La3Pd2Si2N3 (I4/mmm)

The starting structure is a calculated one from the Open Quantum Materials Database.

Our DFT code relaxed the cell in r2SCAN, with our DFT code's soft PAW datasets, plane waves to 500 eV, Gaussian smearing of 0.1 eV. A copy was also relaxed with PBEsol (our DFT code) and the machine-learned potential PET-OMAD-S.

Computing times, on virtual CPUs of a shared AMD EPYC server
Method | k-points | One run
r2SCAN (our DFT code) | 8×8×8 | 80 s on 1 CPU
r2SCAN (VASP) | 8×8×8 | not given
PBEsol (our DFT code) | 8×8×8 | 49 s on 1 CPU
r2SCAN+SOC (our DFT code) | 8×8×8 | 96 s on 2 CPUs
HSE06 (our DFT code) | 8×8×8 | 60 s on 12 CPUs
PET-OMAD-S | n/a | under 1 s on 1 CPU
One run is the wall time to compute the 10-atom cell from scratch, at fixed geometry with those k-points, plus any analysis of its bands, orbitals and charges, which differs between methods.

The density of states is a broadened average over interpolated bands, and can be 20% or more from the value at the Fermi level itself.

The crystal is tetragonal (I4/mmm). Its primitive cell in JSON:
{"lattice_angstrom": [[0.0, -3.9111, 0.0], [-3.9111, 0.0, 0.0], [1.9555, -1.9555, -11.2226]], "species": ["N", "N", "N", "Si", "Si", "Pd", "Pd", "La", "La", "La"], "fractional": [[0.5, 0.5, 0.0], [0.1096, 0.8904, 0.7807], [0.8904, 0.1096, 0.2193], [0.1869, 0.8131, 0.6261], [0.8131, 0.1869, 0.3739], [0.75, 0.75, 0.5], [0.25, 0.25, 0.5], [0.0, 0.0, 0.0], [0.3865, 0.6135, 0.227], [0.6135, 0.3865, 0.773]]}

Property | r2SCAN | PBEsol | PET-OMAD-S
Formation energy (eV/atom) | −1.314 | −1.257 | −1.179
Volume per atom (Å³) | 17.17 | 16.73 | 17.02
Bulk modulus (GPa) | n/a | 143 | n/a
Density of states at E_F (states/eV per atom) | 0.37 | 0.38 | n/a
Shear modulus (GPa) | n/a | 63 | n/a
Debye temperature from elasticity (K) | n/a | 383 | n/a
Highest phonon at Γ (cm⁻¹) | n/a | 808 | 845

It has no band gap in r2SCAN. It has none in HSE06 either.

At 0 K, PBEsol finds no imaginary vibration at the zone centre, though PET-OMAD-S finds it unstable against strain.